Relaxed structures: NaBiS2

Biaxial strain was applied to NaBiS2 in the (001) plane. Positive strain is tensile. The atoms and the rest of the lattice relaxed, so that the only stress is the imposed one.

NaBiS2 (I41/amd), +1% biaxial strain in the (001) plane, relaxed in PBEsol (our DFT code):
{"group": "I4_1/amd", "origin": 2, "cell": {"a": 5.677, "c": 11.572}, "sites": [["Bi", "4b", 0, 0.25, 0.375], ["Na", "4a", 0, 0.25, 0.875], ["S", "8e", 0, 0.25, 0.1338]]}

NaBiS2 (I41/amd), +1% biaxial strain in the (001) plane, relaxed in r2SCAN (VASP):
{"group": "I4_1/amd", "origin": 2, "cell": {"a": 5.709, "c": 11.606}, "sites": [["Bi", "4b", 0, 0.25, 0.375], ["Na", "4a", 0, 0.25, 0.875], ["S", "8e", 0, 0.25, 0.1332]]}

NaBiS2 (I41/amd), +2% biaxial strain in the (001) plane, relaxed in PBEsol (our DFT code):
{"group": "I4_1/amd", "origin": 2, "cell": {"a": 5.734, "c": 11.528}, "sites": [["Bi", "4b", 0, 0.25, 0.375], ["Na", "4a", 0, 0.25, 0.875], ["S", "8e", 0, 0.25, 0.1332]]}

NaBiS2 (I41/amd), +2% biaxial strain in the (001) plane, relaxed in r2SCAN (VASP):
{"group": "I4_1/amd", "origin": 2, "cell": {"a": 5.766, "c": 11.558}, "sites": [["Bi", "4b", 0, 0.25, 0.375], ["Na", "4a", 0, 0.25, 0.875], ["S", "8e", 0, 0.25, 0.1327]]}

NaBiS2 (I41/amd), +3% biaxial strain in the (001) plane, relaxed in PBEsol (our DFT code):
{"group": "I4_1/amd", "origin": 2, "cell": {"a": 5.79, "c": 11.488}, "sites": [["Bi", "4b", 0, 0.25, 0.375], ["Na", "4a", 0, 0.25, 0.875], ["S", "8e", 0, 0.25, 0.1328]]}

NaBiS2 (I41/amd), +3% biaxial strain in the (001) plane, relaxed in r2SCAN (VASP):
{"group": "I4_1/amd", "origin": 2, "cell": {"a": 5.822, "c": 11.513}, "sites": [["Bi", "4b", 0, 0.25, 0.375], ["Na", "4a", 0, 0.25, 0.875], ["S", "8e", 0, 0.25, 0.1322]]}

NaBiS2 (I41/amd), +3% biaxial strain in the (001) plane, other dimensions held, relaxed in PBEsol (our DFT code):
{"group": "I4_1/amd", "origin": 2, "cell": {"a": 5.79, "c": 11.619}, "sites": [["Bi", "4b", 0, 0.25, 0.375], ["Na", "4a", 0, 0.25, 0.875], ["S", "8e", 0, 0.25, 0.1346]]}

NaBiS2 (I41/amd), +3% biaxial strain in the (001) plane, other dimensions held, relaxed in r2SCAN (VASP):
{"group": "I4_1/amd", "origin": 2, "cell": {"a": 5.822, "c": 11.657}, "sites": [["Bi", "4b", 0, 0.25, 0.375], ["Na", "4a", 0, 0.25, 0.875], ["S", "8e", 0, 0.25, 0.1341]]}
